Crystal record: Al4GaP3As2 (Cm)

This crystal was modelled from In4GaP3As2 (Cm; itself made from InP by substitution) by replacing In by Al.

The geometry is from PBEsol (our DFT code, 420 eV cutoff) under symmetry constraints. Single-point runs followed with G0W0@r2SCAN (VASP) and r2SCAN (VASP). Values from the machine-learned potential PET-MAD-S 1.6 follow a separate relaxation.

Computing times, on virtual CPUs of a shared Intel Xeon server
Method | k-points | One run
PBEsol (our DFT code) | 7×5×7 | 1.7 min on 4 CPUs
r2SCAN (VASP) | 7×5×7 | not given
TASK (VASP) | 7×5×7 | not given
HSE06 (VASP) | 4×3×4 | not given
G0W0@r2SCAN (VASP) | 3×3×3 | not given
evGW0@r2SCAN (VASP) | 3×3×3 | not given
PET-MAD-S 1.6 | n/a | under 1 s on 1 CPU
One run is the wall time to compute the 10-atom cell from scratch, at fixed geometry with those k-points, plus any analysis of its bands, orbitals and charges, which differs between methods.

The G0W0@r2SCAN k-mesh misses a band edge, which was reached by a step of 0.15 eV along the PBEsol bands. The formation energy's elemental references include orthorhombic P.

The crystal is monoclinic (Cm). Its primitive cell in extended XYZ format, in Å:
10
Lattice="0 3.9239 0 -1.5076 0 5.3333 8.6832 -1.962 5.3375" pbc="T T T"
P 3.457 1.962 2.418
P 4.529 0 5.605
P 5.614 1.962 8.787
Ga 7.126 1.962 10.602
As 8.279 0 6.662
As 0.779 0 4.541
Al 1.209 1.962 3.166
Al 2.314 0 6.452
Al 4.903 1.962 4.303
Al 5.973 0 7.488

Ga has 3 As at 2.43 to 2.45 and 1 P at 2.36 Å.

Property | Method and value
Band gap (eV) | PBEsol gives 1.14, G0W0@r2SCAN gives 1.97, r2SCAN gives 1.56
Formation energy (eV/atom) | PBEsol gives −0.490, PET-MAD-S 1.6 gives −0.645
Volume per atom (Å³) | PBEsol gives 21.33, PET-MAD-S 1.6 gives 21.42
Bulk modulus (GPa) | PET-MAD-S 1.6 gives 74
Harmonic-mean hole mass (m_e) | PBEsol gives 0.36

In PBEsol the gap is direct; the valence edge is mainly As p. The self-consistent evGW0@r2SCAN in the program VASP gives a band gap of 1.92 eV.

At 0 K, PET-MAD-S 1.6 finds no imaginary vibration in a supercell of 80 atoms.